Relaxed structures: WMoSSe2Te

Biaxial strain was applied to WMoSSe2Te in the (0001) plane. Positive strain is tensile. The atoms and the rest of the lattice relaxed, so that the only stress is the imposed one.

WMoSSe2Te (P3m1), relaxed in r2SCAN+D3(BJ) (VASP):
{"group": "P3m1", "cell": {"a": 3.321, "c": 26.304}, "sites": [["Mo", "1a", 0, 0, 0.5189], ["Mo", "1b", "1/3", "2/3", 0.7571], ["S", "1a", 0, 0, 0.6998], ["S", "1a", 0, 0, 0.8144], ["Se", "1b", "1/3", "2/3", 0.0587], ["Se", "1b", "1/3", "2/3", 0.4561], ["Se", "1b", "1/3", "2/3", 0.5817], ["Se", "1b", "1/3", "2/3", 0.9327], ["Te", "1a", 0, 0, 0.186], ["Te", "1a", 0, 0, 0.3297], ["W", "1a", 0, 0, 0.9957], ["W", "1b", "1/3", "2/3", 0.2578]]}

WMoSSe2Te (P3m1), relaxed in BEEF-vdW (VASP):
{"group": "P3m1", "cell": {"a": 3.351, "c": 27.874}, "sites": [["Mo", "1a", 0, 0, 0.5157], ["Mo", "1b", "1/3", "2/3", 0.7571], ["S", "1a", 0, 0, 0.7027], ["S", "1a", 0, 0, 0.8115], ["Se", "1b", "1/3", "2/3", 0.0591], ["Se", "1b", "1/3", "2/3", 0.4557], ["Se", "1b", "1/3", "2/3", 0.5756], ["Se", "1b", "1/3", "2/3", 0.9386], ["Te", "1a", 0, 0, 0.1893], ["Te", "1a", 0, 0, 0.3265], ["W", "1a", 0, 0, 0.9989], ["W", "1b", "1/3", "2/3", 0.2579]]}

WMoSSe2Te (P3m1), -2% biaxial strain in the (0001) plane, relaxed in r2SCAN+D3(BJ) (VASP):
{"group": "P3m1", "cell": {"a": 3.255, "c": 26.532}, "sites": [["Mo", "1a", 0, 0, 0.519], ["Mo", "1b", "1/3", "2/3", 0.7571], ["S", "1a", 0, 0, 0.6996], ["S", "1a", 0, 0, 0.8146], ["Se", "1b", "1/3", "2/3", 0.059], ["Se", "1b", "1/3", "2/3", 0.4559], ["Se", "1b", "1/3", "2/3", 0.5821], ["Se", "1b", "1/3", "2/3", 0.9322], ["Te", "1a", 0, 0, 0.1855], ["Te", "1a", 0, 0, 0.3301], ["W", "1a", 0, 0, 0.9956], ["W", "1b", "1/3", "2/3", 0.2578]]}

WMoSSe2Te (P3m1), -2% biaxial strain in the (0001) plane, relaxed in rev-vdW-DF2 (VASP):
{"group": "P3m1", "cell": {"a": 3.257, "c": 26.552}, "sites": [["Mo", "1a", 0, 0, 0.519], ["Mo", "1b", "1/3", "2/3", 0.7571], ["S", "1a", 0, 0, 0.6991], ["S", "1a", 0, 0, 0.815], ["Se", "1b", "1/3", "2/3", 0.0598], ["Se", "1b", "1/3", "2/3", 0.4552], ["Se", "1b", "1/3", "2/3", 0.5828], ["Se", "1b", "1/3", "2/3", 0.9314], ["Te", "1a", 0, 0, 0.1846], ["Te", "1a", 0, 0, 0.331], ["W", "1a", 0, 0, 0.9956], ["W", "1b", "1/3", "2/3", 0.2578]]}

WMoSSe2Te (P3m1), -2% biaxial strain in the (0001) plane, relaxed in BEEF-vdW (VASP):
{"group": "P3m1", "cell": {"a": 3.284, "c": 28.097}, "sites": [["Mo", "1a", 0, 0, 0.5155], ["Mo", "1b", "1/3", "2/3", 0.7571], ["S", "1a", 0, 0, 0.7025], ["S", "1a", 0, 0, 0.8118], ["Se", "1b", "1/3", "2/3", 0.0597], ["Se", "1b", "1/3", "2/3", 0.4552], ["Se", "1b", "1/3", "2/3", 0.5758], ["Se", "1b", "1/3", "2/3", 0.9384], ["Te", "1a", 0, 0, 0.1887], ["Te", "1a", 0, 0, 0.327], ["W", "1a", 0, 0, 0.999], ["W", "1b", "1/3", "2/3", 0.2578]]}

WMoSSe2Te (P3m1), -1% biaxial strain in the (0001) plane, relaxed in r2SCAN+D3(BJ) (VASP):
{"group": "P3m1", "cell": {"a": 3.288, "c": 26.418}, "sites": [["Mo", "1a", 0, 0, 0.5189], ["Mo", "1b", "1/3", "2/3", 0.7571], ["S", "1a", 0, 0, 0.6997], ["S", "1a", 0, 0, 0.8145], ["Se", "1b", "1/3", "2/3", 0.0589], ["Se", "1b", "1/3", "2/3", 0.456], ["Se", "1b", "1/3", "2/3", 0.5818], ["Se", "1b", "1/3", "2/3", 0.9325], ["Te", "1a", 0, 0, 0.1857], ["Te", "1a", 0, 0, 0.3299], ["W", "1a", 0, 0, 0.9957], ["W", "1b", "1/3", "2/3", 0.2578]]}

WMoSSe2Te (P3m1), -1% biaxial strain in the (0001) plane, relaxed in rev-vdW-DF2 (VASP):
{"group": "P3m1", "cell": {"a": 3.29, "c": 26.426}, "sites": [["Mo", "1a", 0, 0, 0.519], ["Mo", "1b", "1/3", "2/3", 0.7571], ["S", "1a", 0, 0, 0.6992], ["S", "1a", 0, 0, 0.8149], ["Se", "1b", "1/3", "2/3", 0.0597], ["Se", "1b", "1/3", "2/3", 0.4553], ["Se", "1b", "1/3", "2/3", 0.5826], ["Se", "1b", "1/3", "2/3", 0.9316], ["Te", "1a", 0, 0, 0.1849], ["Te", "1a", 0, 0, 0.3308], ["W", "1a", 0, 0, 0.9957], ["W", "1b", "1/3", "2/3", 0.2578]]}

WMoSSe2Te (P3m1), -1% biaxial strain in the (0001) plane, relaxed in BEEF-vdW (VASP):
{"group": "P3m1", "cell": {"a": 3.318, "c": 27.981}, "sites": [["Mo", "1a", 0, 0, 0.5154], ["Mo", "1b", "1/3", "2/3", 0.7571], ["S", "1a", 0, 0, 0.7026], ["S", "1a", 0, 0, 0.8117], ["Se", "1b", "1/3", "2/3", 0.0596], ["Se", "1b", "1/3", "2/3", 0.4552], ["Se", "1b", "1/3", "2/3", 0.5755], ["Se", "1b", "1/3", "2/3", 0.9387], ["Te", "1a", 0, 0, 0.189], ["Te", "1a", 0, 0, 0.3268], ["W", "1a", 0, 0, 0.9991], ["W", "1b", "1/3", "2/3", 0.2579]]}

WMoSSe2Te (P3m1), +1% biaxial strain in the (0001) plane, relaxed in r2SCAN+D3(BJ) (VASP):
{"group": "P3m1", "cell": {"a": 3.354, "c": 26.192}, "sites": [["Mo", "1a", 0, 0, 0.5188], ["Mo", "1b", "1/3", "2/3", 0.7571], ["S", "1a", 0, 0, 0.6999], ["S", "1a", 0, 0, 0.8143], ["Se", "1b", "1/3", "2/3", 0.0587], ["Se", "1b", "1/3", "2/3", 0.4562], ["Se", "1b", "1/3", "2/3", 0.5814], ["Se", "1b", "1/3", "2/3", 0.9329], ["Te", "1a", 0, 0, 0.1862], ["Te", "1a", 0, 0, 0.3294], ["W", "1a", 0, 0, 0.9958], ["W", "1b", "1/3", "2/3", 0.2578]]}

WMoSSe2Te (P3m1), +1% biaxial strain in the (0001) plane, relaxed in rev-vdW-DF2 (VASP):
{"group": "P3m1", "cell": {"a": 3.357, "c": 26.185}, "sites": [["Mo", "1a", 0, 0, 0.5188], ["Mo", "1b", "1/3", "2/3", 0.757], ["S", "1a", 0, 0, 0.6994], ["S", "1a", 0, 0, 0.8147], ["Se", "1b", "1/3", "2/3", 0.0595], ["Se", "1b", "1/3", "2/3", 0.4555], ["Se", "1b", "1/3", "2/3", 0.5822], ["Se", "1b", "1/3", "2/3", 0.9321], ["Te", "1a", 0, 0, 0.1853], ["Te", "1a", 0, 0, 0.3304], ["W", "1a", 0, 0, 0.9958], ["W", "1b", "1/3", "2/3", 0.2579]]}

WMoSSe2Te (P3m1), +1% biaxial strain in the (0001) plane, relaxed in BEEF-vdW (VASP):
{"group": "P3m1", "cell": {"a": 3.385, "c": 27.746}, "sites": [["Mo", "1a", 0, 0, 0.5156], ["Mo", "1b", "1/3", "2/3", 0.7571], ["S", "1a", 0, 0, 0.7028], ["S", "1a", 0, 0, 0.8114], ["Se", "1b", "1/3", "2/3", 0.0591], ["Se", "1b", "1/3", "2/3", 0.4558], ["Se", "1b", "1/3", "2/3", 0.5754], ["Se", "1b", "1/3", "2/3", 0.9389], ["Te", "1a", 0, 0, 0.1895], ["Te", "1a", 0, 0, 0.3262], ["W", "1a", 0, 0, 0.999], ["W", "1b", "1/3", "2/3", 0.2578]]}

WMoSSe2Te (P3m1), +2% biaxial strain in the (0001) plane, relaxed in r2SCAN+D3(BJ) (VASP):
{"group": "P3m1", "cell": {"a": 3.387, "c": 26.055}, "sites": [["Mo", "1a", 0, 0, 0.5189], ["Mo", "1b", "1/3", "2/3", 0.7571], ["S", "1a", 0, 0, 0.7001], ["S", "1a", 0, 0, 0.8141], ["Se", "1b", "1/3", "2/3", 0.0585], ["Se", "1b", "1/3", "2/3", 0.4563], ["Se", "1b", "1/3", "2/3", 0.5814], ["Se", "1b", "1/3", "2/3", 0.933], ["Te", "1a", 0, 0, 0.1864], ["Te", "1a", 0, 0, 0.3292], ["W", "1a", 0, 0, 0.9957], ["W", "1b", "1/3", "2/3", 0.2578]]}

WMoSSe2Te (P3m1), +2% biaxial strain in the (0001) plane, relaxed in rev-vdW-DF2 (VASP):
{"group": "P3m1", "cell": {"a": 3.39, "c": 26.035}, "sites": [["Mo", "1a", 0, 0, 0.5189], ["Mo", "1b", "1/3", "2/3", 0.7571], ["S", "1a", 0, 0, 0.6995], ["S", "1a", 0, 0, 0.8146], ["Se", "1b", "1/3", "2/3", 0.0593], ["Se", "1b", "1/3", "2/3", 0.4556], ["Se", "1b", "1/3", "2/3", 0.5822], ["Se", "1b", "1/3", "2/3", 0.9322], ["Te", "1a", 0, 0, 0.1855], ["Te", "1a", 0, 0, 0.3302], ["W", "1a", 0, 0, 0.9957], ["W", "1b", "1/3", "2/3", 0.2578]]}

WMoSSe2Te (P3m1), +2% biaxial strain in the (0001) plane, relaxed in BEEF-vdW (VASP):
{"group": "P3m1", "cell": {"a": 3.418, "c": 27.632}, "sites": [["Mo", "1a", 0, 0, 0.5156], ["Mo", "1b", "1/3", "2/3", 0.757], ["S", "1a", 0, 0, 0.7028], ["S", "1a", 0, 0, 0.8113], ["Se", "1b", "1/3", "2/3", 0.0588], ["Se", "1b", "1/3", "2/3", 0.456], ["Se", "1b", "1/3", "2/3", 0.5753], ["Se", "1b", "1/3", "2/3", 0.939], ["Te", "1a", 0, 0, 0.1898], ["Te", "1a", 0, 0, 0.3261], ["W", "1a", 0, 0, 0.9989], ["W", "1b", "1/3", "2/3", 0.2579]]}

WMoSSe2Te (P3m1), +2% biaxial strain in the (0001) plane, other dimensions held, relaxed in r2SCAN+D3(BJ) (VASP):
{"group": "P3m1", "cell": {"a": 3.387, "c": 26.306}, "sites": [["Mo", "1a", 0, 0, 0.5188], ["Mo", "1b", "1/3", "2/3", 0.7571], ["S", "1a", 0, 0, 0.7005], ["S", "1a", 0, 0, 0.8137], ["Se", "1b", "1/3", "2/3", 0.058], ["Se", "1b", "1/3", "2/3", 0.4568], ["Se", "1b", "1/3", "2/3", 0.5808], ["Se", "1b", "1/3", "2/3", 0.9336], ["Te", "1a", 0, 0, 0.187], ["Te", "1a", 0, 0, 0.3286], ["W", "1a", 0, 0, 0.9958], ["W", "1b", "1/3", "2/3", 0.2578]]}

WMoSSe2Te (P3m1), +2% biaxial strain in the (0001) plane, other dimensions held, relaxed in rev-vdW-DF2 (VASP):
{"group": "P3m1", "cell": {"a": 3.39, "c": 26.307}, "sites": [["Mo", "1a", 0, 0, 0.5187], ["Mo", "1b", "1/3", "2/3", 0.7571], ["S", "1a", 0, 0, 0.7], ["S", "1a", 0, 0, 0.8141], ["Se", "1b", "1/3", "2/3", 0.0589], ["Se", "1b", "1/3", "2/3", 0.456], ["Se", "1b", "1/3", "2/3", 0.5814], ["Se", "1b", "1/3", "2/3", 0.9329], ["Te", "1a", 0, 0, 0.1862], ["Te", "1a", 0, 0, 0.3295], ["W", "1a", 0, 0, 0.9959], ["W", "1b", "1/3", "2/3", 0.2578]]}

WMoSSe2Te (P3m1), +2% biaxial strain in the (0001) plane, other dimensions held, relaxed in BEEF-vdW (VASP):
{"group": "P3m1", "cell": {"a": 3.418, "c": 27.865}, "sites": [["Mo", "1a", 0, 0, 0.5165], ["Mo", "1b", "1/3", "2/3", 0.7571], ["S", "1a", 0, 0, 0.7033], ["S", "1a", 0, 0, 0.8109], ["Se", "1b", "1/3", "2/3", 0.0574], ["Se", "1b", "1/3", "2/3", 0.4573], ["Se", "1b", "1/3", "2/3", 0.5758], ["Se", "1b", "1/3", "2/3", 0.9385], ["Te", "1a", 0, 0, 0.1903], ["Te", "1a", 0, 0, 0.3256], ["W", "1a", 0, 0, 0.9979], ["W", "1b", "1/3", "2/3", 0.2579]]}
